Relaxed structures: IrCu2

In IrCu2, every Ir atom was replaced by Co or Rh. Each began in the structure of IrCu2, and the atoms and the lattice relaxed within its symmetry.

IrCu2 (C2/m), relaxed in PBEsol (our DFT code):
{"group": "C2/m", "cell": {"a": 8.145, "b": 3.715, "c": 5.153, "beta": 107.42}, "sites": [["Cu", "2a", 0, 0, 0], ["Cu", "2c", 0, 0, 0.5], ["Cu", "4i", 0.1657, 0.5, 0.3397], ["Ir", "4i", 0.1653, 0.5, 0.8346]]}

IrCu2 (C2/m), relaxed in MS1 (VASP):
{"group": "C2/m", "cell": {"a": 8.088, "b": 3.712, "c": 5.12, "beta": 106.89}, "sites": [["Cu", "2a", 0, 0, 0], ["Cu", "2c", 0, 0, 0.5], ["Cu", "4i", 0.1643, 0.5, 0.3399], ["Ir", "4i", 0.166, 0.5, 0.8361]]}

CoCu2 (C2/m), spin-polarized, relaxed in PBEsol (our DFT code):
{"group": "C2/m", "cell": {"a": 8.035, "b": 3.503, "c": 5.024, "beta": 110.0}, "sites": [["Co", "4i", 0.1761, 0.5, 0.8522], ["Cu", "2a", 0, 0, 0], ["Cu", "2c", 0, 0, 0.5], ["Cu", "4i", 0.1637, 0.5, 0.3382]]}

RhCu2 (C2/m), relaxed in LDA (VASP):
{"group": "C2/m", "cell": {"a": 8.04, "b": 3.649, "c": 5.102, "beta": 107.62}, "sites": [["Cu", "2a", 0, 0, 0], ["Cu", "2c", 0, 0, 0.5], ["Cu", "4i", 0.1667, 0.5, 0.3371], ["Rh", "4i", 0.1634, 0.5, 0.8306]]}

RhCu2 (C2/m), relaxed in r2SCAN (our DFT code):
{"group": "C2/m", "cell": {"a": 8.146, "b": 3.694, "c": 5.171, "beta": 107.55}, "sites": [["Cu", "2a", 0, 0, 0], ["Cu", "2c", 0, 0, 0.5], ["Cu", "4i", 0.1665, 0.5, 0.3367], ["Rh", "4i", 0.1636, 0.5, 0.8301]]}

RhCu2 (C2/m), relaxed in MS1 (VASP):
{"group": "C2/m", "cell": {"a": 8.038, "b": 3.701, "c": 5.124, "beta": 106.25}, "sites": [["Cu", "2a", 0, 0, 0], ["Cu", "2c", 0, 0, 0.5], ["Cu", "4i", 0.1652, 0.5, 0.3361], ["Rh", "4i", 0.1645, 0.5, 0.8311]]}

CoCu2 (C2/m), held on the lattice of IrCu2, spin-polarized, relaxed in PBEsol (our DFT code):
{"group": "C2/m", "cell": {"a": 8.145, "b": 3.715, "c": 5.153, "beta": 107.42}, "sites": [["Co", "4i", 0.18, 0.5, 0.86], ["Cu", "2a", 0, 0, 0], ["Cu", "2c", 0, 0, 0.5], ["Cu", "4i", 0.1628, 0.5, 0.3409]]}

CoCu2 (C2/m), held on the lattice of IrCu2, spin-polarized, relaxed in r2SCAN (our DFT code):
{"group": "C2/m", "cell": {"a": 8.184, "b": 3.728, "c": 5.173, "beta": 107.45}, "sites": [["Co", "4i", 0.1753, 0.5, 0.8489], ["Cu", "2a", 0, 0, 0], ["Cu", "2c", 0, 0, 0.5], ["Cu", "4i", 0.1617, 0.5, 0.3391]]}
